Crystal record: TaNb2VN4 (P-6m2)

This crystal was modelled from TaNb2WN4 (P-6m2; itself made from NbN by substitution) by replacing W by V.

Method
The geometry is from PBEsol (420 eV cutoff) under symmetry constraints. Values from the machine-learned potential PET-OMat-S follow a separate relaxation.

Computing times, on virtual CPUs of a shared Intel Xeon (Granite Rapids) server
Method | k-points | One run
PBEsol | 16×16×4 | 57 s on 1 CPU
PET-OMat-S | n/a | under 1 s on 1 CPU
One run is the wall time to compute the 8-atom cell from scratch, at fixed geometry with those k-points, plus any analysis of its bands, orbitals and charges, which differs between methods.

The density of states is a broadened average over interpolated bands, and can be 20% or more from the value at the Fermi level itself.

Properties
Formation energy (eV/atom): PBEsol gives −1.297, PET-OMat-S gives −1.136
Volume per atom (Å³): PBEsol gives 10.12, PET-OMat-S gives 10.49
Bulk modulus (GPa): PBEsol gives 343, PET-OMat-S gives 321
Density of states at E_F (states/eV per atom): PBEsol gives 0.13
Shear modulus (GPa): PBEsol gives 236, PET-OMat-S gives 208
Debye temperature from elasticity (K): PBEsol gives 750, PET-OMat-S gives 710
Highest phonon at Γ (cm⁻¹): PBEsol gives 639, PET-OMat-S gives 641

It has no band gap in PBEsol, and the states at the Fermi level are mainly Nb d and V d.

Stability
At 0 K, PBEsol finds no imaginary vibration in a supercell of 144 atoms.

Structure
The crystal is hexagonal (P-6m2). Its primitive cell in extended XYZ format, in Å:
8
Lattice="2.8879 0 0 -1.4439 2.501 0 0 0 11.2122" pbc="T T T"
N 0 1.667 7.035
N 0 1.667 9.927
N 0 1.667 1.285
N 0 1.667 4.177
Nb 1.444 0.834 8.488
Nb 1.444 0.834 2.724
Ta 1.444 0.834 5.606
V 1.444 0.834 0